Computed properties of Ge7C (Cm)

This crystal was derived from Ge7Si (Cm; itself made from Ge by substitution) by replacing Si by C.

Method
Structure relaxed by PBEsol in a DFT program. Relaxed separately: the machine-learned potential PET-OMat-S.

Computing times, on virtual CPUs of a shared Intel Xeon (Granite Rapids) server
Method | k-points | One run
PBEsol | 10×10×6 | 6.5 min on 2 CPUs
r2SCAN | 10×10×6 | 5.3 min on 2 CPUs
PET-OMat-S | n/a | under 1 s on 1 CPU
One run is the wall time to compute the 8-atom cell from scratch, at fixed geometry with those k-points, plus any analysis of its bands, orbitals and charges, which differs between methods.

The density of states is a broadened average over interpolated bands, and can be 20% or more from the value at the Fermi level itself. The formation energy's elemental references include diamond-cubic C.

Structure
The crystal is monoclinic (Cm). Its primitive cell in extended XYZ format, in Å:
8
Lattice="6.322 -1.9076 -0.0001 6.322 1.9076 -0.0001 -1.1495 0 6.5453" pbc="T T T"
C -0.007 0 4.522
Ge -1.03 0 6.281
Ge 6.914 0 1.219
Ge 5.847 0 3.541
Ge 1.958 0 4.871
Ge 9.176 0 6.028
Ge 9.313 0 1.638
Ge 3.461 0 2.99

Properties
Formation energy (eV/atom): PBEsol gives 0.272, PET-OMat-S gives 0.274
Volume per atom (Å³): PBEsol gives 19.73, PET-OMat-S gives 20.50
Bulk modulus (GPa): PET-OMat-S gives 68
Density of states at E_F (states/eV per atom): PBEsol gives 0.08

It has no band gap in PBEsol, and the states at the Fermi level are mainly Ge p.

Stability
At 0 K, PET-OMat-S finds no imaginary vibration in a supercell of 64 atoms. In PBEsol it is unstable against its elements.